PtAu2Ni4 (Cmmm)

This crystal was derived from PtAu2Cu4 (Cmmm) by replacing Cu by Ni.

How was it computed?
Structure relaxed by PBEsol in the program VASP. Relaxed separately: the machine-learned potential MACE-MPA-0.

Computing times, on virtual CPUs of a shared Intel Xeon server
Method | k-points | One run
PBEsol (VASP) | 14×11×11 | not given
MACE-MPA-0 | n/a | under 1 s on 1 CPU
PBEsol+DMFT (w2dynamics) | 14×10×10 | 9.1 min on 16 CPUs
One run is the wall time to compute the 7-atom cell from scratch, at fixed geometry with those k-points, plus any analysis of its bands, orbitals and charges, which differs between methods. DMFT's k-points and times are for primitive cells, which can have fewer atoms, and one run covers its bands and all the iterations of its loop.

A machine-learned potential finds that this structure, once disturbed, distorts and gains at least 29 meV per atom. The density of states is a broadened average over interpolated bands, and can be 20% or more from the value at the Fermi level itself. Bulk PtAu2Ni4 was computed with parallel spins. At its relaxed geometry under PBEsol, the lower of two antiparallel starts ends within 15 meV per magnetic atom, so the true order is left open.

What does the calculation predict?
Formation energy (eV/atom): PBEsol gives 0.067, MACE-MPA-0 gives 0.060
Spin moment per atom (μB): PBEsol gives 0.39
Volume per atom (Å³): PBEsol gives 13.38, MACE-MPA-0 gives 14.09
Density of states at E_F (states/eV per atom): PBEsol gives 1.34

It has no band gap in PBEsol, and the states at the Fermi level are mainly Ni d. Dynamical mean-field theory (PBEsol+DMFT in w2dynamics; U = 8.5 eV and J = 0.93 eV on Ni d) describes the paramagnet at 600 K. Such results depend on U and J. The paramagnet is a Fermi liquid. It has a mass enhancement of 2.2 and no large unscreened d moment.

What is known of its stability?
At 0 K, MACE-MPA-0 finds it unstable against strain. In PBEsol it is unstable against its elements.

Where are the atoms?
The crystal is orthorhombic (Cmmm). Its primitive cell in JSON:
{"lattice_angstrom": [[0.0, 0.0, -2.6671], [-3.4455, 0.0, 0.0], [-1.7228, 10.1928, 0.0]], "species": ["Ni", "Ni", "Ni", "Ni", "Pt", "Au", "Au"], "fractional": [[0.0, 0.8756, 0.2488], [0.0, 0.1244, 0.7512], [0.5, 0.5666, 0.8667], [0.5, 0.4334, 0.1333], [0.0, 0.0, 0.0], [0.5, 0.6972, 0.6055], [0.5, 0.3028, 0.3945]]}